CsRbK2Na4Se4 (I4mm)

CsRbK2Na4Se4 was modelled from RbKNa2Se2 (P4mm) by replacing 50% of the Rb by Cs in an ordered pattern.

Method
The geometry is from HSE06 (VASP, 450 eV cutoff) under symmetry constraints. Single-point runs followed with rSCAN (GPAW). Values from r2SCAN (VASP) and the machine-learned potential PET-OMat-S follow a separate relaxation.

Computing times, on virtual CPUs of a shared AMD EPYC server
Method | k-points | One run
HSE06 (VASP) | 3×3×3 | not given
r2SCAN (VASP) | 4×4×4 | not given
rSCAN (GPAW) | 4×4×4 | 13 min on 6 CPUs
B1WC (VASP) | 2×2×2 | not given
PET-OMat-S | n/a | under 1 s on 1 CPU
One run is the wall time to compute the 12-atom cell from scratch, at fixed geometry with those k-points, plus any analysis of its bands, orbitals and charges, which differs between methods. Semilocal runs correct the energies, forces and stresses of HSE06 (VASP) for a coarse k-mesh, and a single run's time leaves them out.

The HSE06 k-mesh is coarse, which can put its gap about 0.05 eV off.

Structure
Tetragonal, I4mm (No. 107), with a = 6.867 Å, c = 15.769 Å
Na 8c (0.251, 0.251, 0.3238)
K 4b (0, 1/2, 0.1502)
Se 2a (0, 0, 0.2229), 2a (0, 0, 0.7152), 4b (0, 1/2, 0.4287)
Cs 2a (0, 0, 0.0026)
Rb 2a (0, 0, 0.4964)

Properties
Property | Method and value
Band gap (eV) | HSE06 gives 2.87, r2SCAN gives 2.58, rSCAN gives 2.48
Formation energy (eV/atom) | HSE06 gives −1.196, r2SCAN gives −1.302, PET-OMat-S gives −1.095
Volume per atom (Å³) | HSE06 gives 30.98, r2SCAN gives 30.75, PET-OMat-S gives 31.80
Bulk modulus (GPa) | PET-OMat-S gives 19
Harmonic-mean electron mass (m_e) | HSE06 gives 0.262, r2SCAN gives 0.272, rSCAN gives 0.268
Harmonic-mean hole mass (m_e) | HSE06 gives 1.23, r2SCAN gives 1.33, rSCAN gives 1.32
Shear modulus (GPa) | PET-OMat-S gives 9
Debye temperature from elasticity (K) | PET-OMat-S gives 184

In HSE06 the gap is indirect; the conduction edge is mainly Se s and Na s.

Stability
At 0 K, PBEsol in the program GPAW finds no imaginary vibration at the zone centre.